Relaxed structures: K2PdCl4

In K2PdCl4, a fraction x of the Cl atoms was replaced by Br. Every composition used one cell of 7 atoms with 4 of these sites, and the atoms and the lattice relaxed.

K2PdCl4 (P4/mmm), relaxed in revPBE (SIESTA):
{"group": "P4/mmm", "cell": {"a": 7.279, "c": 4.344}, "sites": [["Cl", "4j", 0.2288, 0.2288, 0], ["K", "2e", 0, 0.5, 0.5], ["Pd", "1a", 0, 0, 0]]}

K2PdBrCl3 (Amm2), relaxed in PBEsol (VASP):
{"group": "Amm2", "cell": {"a": 4.141, "b": 10.244, "c": 9.751}, "sites": [["Br", "2a", 0, 0, 0.2465], ["Cl", "2a", 0, 0, 0.7619], ["Cl", "4d", 0, 0.2238, 0.9987], ["K", "4e", 0.5, 0.2397, 0.7477], ["Pd", "2a", 0, 0, 0.9988]]}

K2PdBrCl3 (Amm2), relaxed in revPBE (SIESTA):
{"group": "Amm2", "cell": {"a": 4.393, "b": 10.734, "c": 10.111}, "sites": [["Br", "2a", 0, 0, 0.2442], ["Cl", "2a", 0, 0, 0.7637], ["Cl", "4d", 0, 0.2195, 0.9989], ["K", "4e", 0.5, 0.2393, 0.7477], ["Pd", "2a", 0, 0, 0.9989]]}

K2PdBr3Cl (Amm2), relaxed in PBEsol (VASP):
{"group": "Amm2", "cell": {"a": 4.243, "b": 10.011, "c": 10.491}, "sites": [["Br", "2a", 0, 0, 0.2285], ["Br", "4d", 0, 0.243, 0.9986], ["Cl", "2a", 0, 0, 0.7779], ["K", "4e", 0.5, 0.2394, 0.749], ["Pd", "2a", 0, 0, 0.9982]]}

K2PdBr3Cl (Amm2), relaxed in revPBE (SIESTA):
{"group": "Amm2", "cell": {"a": 4.502, "b": 10.401, "c": 10.995}, "sites": [["Br", "2a", 0, 0, 0.2237], ["Br", "4d", 0, 0.2405, 0.9987], ["Cl", "2a", 0, 0, 0.7818], ["K", "4e", 0.5, 0.2395, 0.7495], ["Pd", "2a", 0, 0, 0.9981]]}

K2PdBr4 (P4/mmm), relaxed in revPBE (SIESTA):
{"group": "P4/mmm", "cell": {"a": 7.662, "c": 4.564}, "sites": [["Br", "4j", 0.2308, 0.2308, 0], ["K", "2e", 0, 0.5, 0.5], ["Pd", "1a", 0, 0, 0]]}
